Relaxed structures: Ru2IrO6

Films of Ru2IrO6 were cut with (0001), (10-10) or (10-11) faces. Each has the bulk's composition, and bare surfaces. Indices refer to the conventional cell of the ordered crystal (P-3m1). On the cubic axes of the simpler crystal in which Ru and Ir aren't told apart, (0001) is of the type {111}, (10-10) is of the type {211} and (10-11) is of the type {111}. The in-plane lattice was held at the bulk's, and all atoms relaxed.

The (0001) surface of Ru2IrO6 (P-3m1), 8.2 Å film, relaxed in r2SCAN:
9
Lattice="3.445 0 0 -1.7225 2.9834 0 0 0 19.8561" pbc="T T F"
O 1.722 0.994 6.485
Ru 0 1.989 7.165
O 0 0 7.883
O 0 1.989 9.247
Ir 0 0 9.928
O 1.722 0.994 10.609
O 0 0 11.973
Ru 1.722 0.994 12.691
O 0 1.989 13.371

The (0001) surface of Ru2IrO6 (P-3m1), 8.2 Å film, relaxed in PBEsol:
9
Lattice="3.4255 0 0 -1.7128 2.9666 0 0 0 19.8561" pbc="T T F"
O 1.713 0.989 6.496
Ru 0 1.978 7.152
O 0 0 7.877
O 0 1.978 9.25
Ir 0 0 9.928
O 1.713 0.989 10.606
O 0 0 11.979
Ru 1.713 0.989 12.704
O 0 1.978 13.36

The (10-10) surface of Ru2IrO6 (P-3m1), 11.9 Å film, relaxed in r2SCAN:
36
Lattice="3.445 0 0 0 8.2629 0 0 0 23.878" pbc="T T F"
O 0 3.557 6.334
O 0 7.968 6.548
Ru 0 1.492 6.781
Ir 1.722 4.238 7.331
O 1.722 6.205 7.324
O 1.722 2.129 7.478
Ru 0 6.909 8.346
O 0 4.799 8.399
O 0 0.718 8.593
O 1.722 7.546 9.428
Ru 1.722 1.381 9.544
O 1.722 3.43 9.558
Ir 0 4.118 10.447
O 0 6.169 10.421
O 0 2.068 10.504
O 1.722 4.807 11.437
Ru 1.722 6.882 11.395
O 1.722 0.691 11.466
O 0 3.456 12.441
O 0 7.572 12.412
Ru 0 1.381 12.483
Ir 1.722 4.145 13.431
O 1.722 6.195 13.374
O 1.722 2.094 13.458
O 0 4.833 14.32
Ru 0 6.882 14.334
O 0 0.717 14.45
O 1.722 7.545 15.285
Ru 1.722 1.353 15.532
O 1.722 3.464 15.479
O 0 6.134 16.4
Ir 0 4.024 16.547
O 0 2.058 16.554
Ru 1.722 6.771 17.097
O 1.722 0.295 17.33
O 1.722 4.706 17.544

The (10-10) surface of Ru2IrO6 (P-3m1), 11.9 Å film, relaxed in PBEsol:
36
Lattice="3.4255 0 0 0 8.2447 0 0 0 23.878" pbc="T T F"
O 0 3.545 6.382
O 0 7.94 6.594
Ru 0 1.491 6.803
Ir 1.713 4.219 7.369
O 1.713 6.17 7.351
O 1.713 2.122 7.502
O 0 4.799 8.415
Ru 0 6.901 8.36
O 0 0.718 8.611
O 1.713 7.532 9.429
Ru 1.713 1.379 9.554
O 1.713 3.42 9.553
O 0 6.164 10.422
O 0 2.063 10.514
Ir 0 4.112 10.453
O 1.713 4.801 11.434
Ru 1.713 6.869 11.396
O 1.713 0.688 11.47
O 0 3.444 12.444
O 0 7.556 12.408
Ru 0 1.376 12.482
Ir 1.713 4.132 13.425
O 1.713 6.181 13.364
O 1.713 2.081 13.456
O 0 4.825 14.325
Ru 0 6.865 14.324
O 0 0.713 14.449
O 1.713 7.527 15.267
Ru 1.713 1.344 15.518
O 1.713 3.446 15.463
O 0 6.123 16.376
O 0 2.074 16.527
Ir 0 4.025 16.509
Ru 1.713 6.754 17.075
O 1.713 0.305 17.284
O 1.713 4.7 17.496

The (10-11) surface of Ru2IrO6 (P-3m1), 11.2 Å film, relaxed in r2SCAN:
36
Lattice="3.445 0 0 -1.7225 8.785 0 0 0 22.7784" pbc="T T F"
O 0 3.882 6.34
O 1.722 1.006 6.549
O 1.722 6.906 6.466
Ir 1.722 4.894 7.05
Ru 0 2.013 7.215
Ru 0 7.854 7.215
O 0 0.033 7.937
O 1.722 3.035 7.893
O 0 5.79 7.885
O 0 2.023 9.268
O 0 7.816 9.276
O 1.722 4.952 9.412
Ru 0 0.059 9.968
Ru 1.722 2.994 9.992
Ir 0 5.872 10.002
O 1.722 1.026 10.659
O 0 3.941 10.7
O 1.722 6.896 10.691
O 0 0.088 12.078
O 1.722 3.003 12.119
O 0 5.918 12.088
Ru 1.722 1.035 12.787
Ru 0 3.97 12.81
Ir 1.722 6.942 12.776
O 0 7.862 13.366
O 0 2.006 13.511
O 1.722 4.998 13.502
O 0 3.996 14.841
O 1.722 0.994 14.885
O 1.722 7.024 14.894
Ru 0 2.016 15.563
Ru 1.722 4.96 15.563
Ir 0 7.92 15.729
O 1.722 3.023 16.23
O 0 5.908 16.312
O 0 0.148 16.439

The (10-11) surface of Ru2IrO6 (P-3m1), 11.2 Å film, relaxed in PBEsol:
36
Lattice="3.4255 0 0 -1.7128 8.7622 0 0 0 22.7784" pbc="T T F"
O 0 3.892 6.386
O 1.713 6.883 6.498
O 1.713 1.007 6.574
Ir 1.713 4.888 7.086
Ru 0 1.996 7.223
Ru 0 7.837 7.218
O 0 0.036 7.942
O 1.713 3.014 7.905
O 0 5.8 7.896
O 0 2.015 9.291
O 0 7.81 9.299
O 1.713 4.928 9.403
Ru 0 0.062 9.982
Ru 1.713 2.982 10.004
Ir 0 5.864 10.009
O 1.713 1.028 10.67
O 0 3.93 10.707
O 1.713 6.879 10.692
O 0 0.088 12.072
O 1.713 2.991 12.109
O 0 5.902 12.086
Ru 1.713 1.037 12.774
Ru 0 3.956 12.796
Ir 1.713 6.917 12.769
O 0 7.852 13.376
O 0 2.004 13.487
O 1.713 4.97 13.479
O 0 3.983 14.836
O 1.713 1.004 14.873
O 1.713 6.981 14.882
Ru 0 2.022 15.555
Ru 1.713 4.944 15.56
Ir 0 7.893 15.692
O 1.713 3.012 16.205
O 0 5.898 16.281
O 0 0.127 16.392
